Relaxed structures: TaNb2MoS8

A uniaxial stress strained TaNb2MoS8 along [100]. Positive strain is tensile. Indices refer to the conventional cell of the ordered crystal (Pmm2). On the hexagonal axes of the simpler crystal in which Mo and Ta aren't told apart, [100] is of the type <11-20>. The atoms and the rest of the lattice relaxed, so that the only stress is the imposed one.

TaNb2MoS8 (Pmm2), relaxed in rev-vdW-DF2 (VASP):
{"group": "Pmm2", "cell": {"a": 3.286, "b": 12.198, "c": 5.696}, "sites": [["Mo", "1a", 0, 0, 0.1658], ["Nb", "1b", 0, 0.5, 0.833], ["Nb", "1d", 0.5, 0.5, 0.3334], ["S", "2g", 0, 0.1277, 0.8374], ["S", "2g", 0, 0.3704, 0.1666], ["S", "2h", 0.5, 0.1259, 0.3291], ["S", "2h", 0.5, 0.3705, 0.6663], ["Ta", "1c", 0.5, 0, 0.6692]]}

TaNb2MoS8 (Pmm2), -0.5% uniaxial strain along [100], relaxed in r2SCAN+D3(BJ) (VASP):
{"group": "Pmm2", "cell": {"a": 3.276, "b": 12.202, "c": 5.719}, "sites": [["Mo", "1a", 0, 0, 0.1651], ["Nb", "1b", 0, 0.5, 0.8258], ["Nb", "1d", 0.5, 0.5, 0.3411], ["S", "2g", 0, 0.1265, 0.8373], ["S", "2g", 0, 0.3735, 0.1644], ["S", "2h", 0.5, 0.1244, 0.3297], ["S", "2h", 0.5, 0.3702, 0.6676], ["Ta", "1c", 0.5, 0, 0.6698]]}

TaNb2MoS8 (Pmm2), -0.5% uniaxial strain along [100], relaxed in rev-vdW-DF2 (VASP):
{"group": "Pmm2", "cell": {"a": 3.27, "b": 12.196, "c": 5.704}, "sites": [["Mo", "1a", 0, 0, 0.1655], ["Nb", "1b", 0, 0.5, 0.8334], ["Nb", "1d", 0.5, 0.5, 0.334], ["S", "2g", 0, 0.1279, 0.8375], ["S", "2g", 0, 0.3702, 0.1663], ["S", "2h", 0.5, 0.1261, 0.3292], ["S", "2h", 0.5, 0.3703, 0.6661], ["Ta", "1c", 0.5, 0, 0.6688]]}

TaNb2MoS8 (Pmm2), +0.5% uniaxial strain along [100], relaxed in r2SCAN+D3(BJ) (VASP):
{"group": "Pmm2", "cell": {"a": 3.309, "b": 12.192, "c": 5.701}, "sites": [["Mo", "1a", 0, 0, 0.1654], ["Nb", "1b", 0, 0.5, 0.825], ["Nb", "1d", 0.5, 0.5, 0.3403], ["S", "2g", 0, 0.1262, 0.8369], ["S", "2g", 0, 0.3737, 0.165], ["S", "2h", 0.5, 0.1243, 0.3293], ["S", "2h", 0.5, 0.3704, 0.6684], ["Ta", "1c", 0.5, 0, 0.6703]]}

TaNb2MoS8 (Pmm2), +0.5% uniaxial strain along [100], relaxed in rev-vdW-DF2 (VASP):
{"group": "Pmm2", "cell": {"a": 3.303, "b": 12.181, "c": 5.687}, "sites": [["Mo", "1a", 0, 0, 0.1657], ["Nb", "1b", 0, 0.5, 0.8328], ["Nb", "1d", 0.5, 0.5, 0.3333], ["S", "2g", 0, 0.1277, 0.837], ["S", "2g", 0, 0.3704, 0.1671], ["S", "2h", 0.5, 0.1259, 0.3287], ["S", "2h", 0.5, 0.3705, 0.6668], ["Ta", "1c", 0.5, 0, 0.6692]]}

TaNb2MoS8 (Pmm2), +1% uniaxial strain along [100], relaxed in r2SCAN+D3(BJ) (VASP):
{"group": "Pmm2", "cell": {"a": 3.325, "b": 12.194, "c": 5.692}, "sites": [["Mo", "1a", 0, 0, 0.1655], ["Nb", "1b", 0, 0.5, 0.8249], ["Nb", "1d", 0.5, 0.5, 0.3397], ["S", "2g", 0, 0.126, 0.8366], ["S", "2g", 0, 0.3737, 0.1654], ["S", "2h", 0.5, 0.1241, 0.329], ["S", "2h", 0.5, 0.3706, 0.6688], ["Ta", "1c", 0.5, 0, 0.6705]]}

TaNb2MoS8 (Pmm2), +1% uniaxial strain along [100], relaxed in rev-vdW-DF2 (VASP):
{"group": "Pmm2", "cell": {"a": 3.319, "b": 12.172, "c": 5.678}, "sites": [["Mo", "1a", 0, 0, 0.1655], ["Nb", "1b", 0, 0.5, 0.8328], ["Nb", "1d", 0.5, 0.5, 0.3334], ["S", "2g", 0, 0.1276, 0.8363], ["S", "2g", 0, 0.3705, 0.1678], ["S", "2h", 0.5, 0.1259, 0.328], ["S", "2h", 0.5, 0.3705, 0.6675], ["Ta", "1c", 0.5, 0, 0.669]]}

TaNb2MoS8 (Pmm2), +1% uniaxial strain along [100], other dimensions held, relaxed in r2SCAN+D3(BJ) (VASP):
{"group": "Pmm2", "cell": {"a": 3.325, "b": 12.202, "c": 5.71}, "sites": [["Mo", "1a", 0, 0, 0.1656], ["Nb", "1b", 0, 0.5, 0.8246], ["Nb", "1d", 0.5, 0.5, 0.34], ["S", "2g", 0, 0.1259, 0.8369], ["S", "2g", 0, 0.374, 0.1649], ["S", "2h", 0.5, 0.1239, 0.3293], ["S", "2h", 0.5, 0.3708, 0.6684], ["Ta", "1c", 0.5, 0, 0.6706]]}

TaNb2MoS8 (Pmm2), +1% uniaxial strain along [100], other dimensions held, relaxed in rev-vdW-DF2 (VASP):
{"group": "Pmm2", "cell": {"a": 3.319, "b": 12.188, "c": 5.695}, "sites": [["Mo", "1a", 0, 0, 0.1654], ["Nb", "1b", 0, 0.5, 0.833], ["Nb", "1d", 0.5, 0.5, 0.3333], ["S", "2g", 0, 0.1273, 0.8366], ["S", "2g", 0, 0.3707, 0.1675], ["S", "2h", 0.5, 0.1256, 0.3283], ["S", "2h", 0.5, 0.3708, 0.6672], ["Ta", "1c", 0.5, 0, 0.6691]]}
